Sn4ZrS4Se6 (P3m1)

This crystal was derived from Sn4GeS4Se6 (P3m1; itself made from SnSe2 by substitution) by replacing Ge by Zr.

How was it computed?
r2SCAN+D3(BJ): meta-GGA DFT (our DFT code), gave the structure
HSE06+D3(BJ): hybrid DFT (VASP), at the r2SCAN+D3(BJ) geometry

Computing times, on virtual CPUs of a shared AMD EPYC server
Method | k-points | One run
r2SCAN+D3(BJ) (our DFT code) | 8×8×1 | 89 s on 1 CPU
SCAN (VASP) | 8×8×1 | not given
MGGAC (VASP) | 8×8×1 | not given
r2SCAN0 (VASP) | 4×4×1 | not given
HSE06+D3(BJ) (VASP) | 4×4×1 | not given
One run is the wall time to compute the 15-atom cell from scratch, at fixed geometry with those k-points, plus any analysis of its bands, orbitals and charges, which differs between methods.

The formation energy's elemental references include the S8 molecule.

Where are the atoms?
The crystal is trigonal (P3m1). Its primitive cell in POSCAR format:
Sn4ZrS4Se6
1.0
3.756 0 0
-1.878 3.2528 0
0 0 30.5103
S Zr Se Sn
4 1 6 4
Direct
0.3333 0.6667 0.2458
0.3333 0.6667 0.6527
0.6667 0.3333 0.9478
0.3333 0.6667 0.8517
0 0 0.2007
0.6667 0.3333 0.1481
0.3333 0.6667 0.0469
0.6667 0.3333 0.3461
0.6667 0.3333 0.5535
0.3333 0.6667 0.4507
0.6667 0.3333 0.7525
0 0 0.9948
0 0 0.3984
0 0 0.6056
0 0 0.8046

What is known of its stability?
At 0 K, r2SCAN+D3(BJ) finds no imaginary vibration at the zone centre.

What does the calculation predict?
Method | Band gap (eV) | Formation energy (eV/atom) | Volume per atom (Å³)
r2SCAN+D3(BJ) | 0.95 | −0.737 | 24.85
HSE06+D3(BJ) | 1.34 | n/a | n/a

In r2SCAN+D3(BJ) the gap is indirect. r2SCAN0 typically makes a semiconductor's gap 0.7 eV too wide. The hybrid r2SCAN0 in the program VASP disagrees on the band gap, giving 2.27 eV. rVV10 in our DFT code disagrees on the band gap, giving 0.45 eV. G0W0@r2SCAN in the program VASP has no result, as it failed a test of convergence.